Trigonal Co2Pd2Ni from first principles

The starting structure is that of Co (Fm-3m), with 2/5 of the Co replaced by Pd and 1/5 of the Co replaced by Ni in one ordered arrangement.

How was it computed?
The geometry is from PBEsol (VASP, 500 eV cutoff) under symmetry constraints. Values from the machine-learned potential PET-OMat-S follow a separate relaxation.

Computing times, on virtual CPUs of a shared Intel Xeon server
Method | k-points | One run
PBEsol (VASP) | 15×15×15 | 3.6 min on 6 CPUs
revTPSS (VASP) | 15×15×15 | 17 min on 8 CPUs
PET-OMat-S | n/a | under 1 s on 1 CPU
One run is the wall time to compute the 5-atom cell from scratch, at fixed geometry with those k-points, plus any analysis of its bands, orbitals and charges, which differs between methods.

The density of states is a broadened average over interpolated bands, and can be 20% or more from the value at the Fermi level itself. The spins were started parallel, and another order may lie lower.

Where are the atoms?
data_Co2Pd2Ni
_symmetry_space_group_name_H-M 'R3m'
_symmetry_Int_Tables_number 160
_cell_length_a 2.604
_cell_length_b 2.604
_cell_length_c 31.31
_cell_angle_alpha 90
_cell_angle_beta 90
_cell_angle_gamma 120
loop_
_atom_site_label
_atom_site_fract_x
_atom_site_fract_y
_atom_site_fract_z
Co1 0 0 0.7941
Co2 0 0 0.4004
Ni1 0 0 0.0058
Pd1 0 0 0.6043
Pd2 0 0 0.1954

What is known of its stability?
At 0 K, PET-OMat-S finds no imaginary vibration in a supercell of 80 atoms. In PBEsol it is unstable against its elements.

What does the calculation predict?
Formation energy (eV/atom): PBEsol gives 0.077, PET-OMat-S gives 0.065
Spin moment per atom (μB): PBEsol gives 0.91
Volume per atom (Å³): PBEsol gives 12.26, PET-OMat-S gives 12.81
Bulk modulus (GPa): PET-OMat-S gives 184
Density of states at E_F (states/eV per atom): PBEsol gives 1.18

It has no band gap in PBEsol, and the states at the Fermi level are mainly Co d, Pd d and Ni d.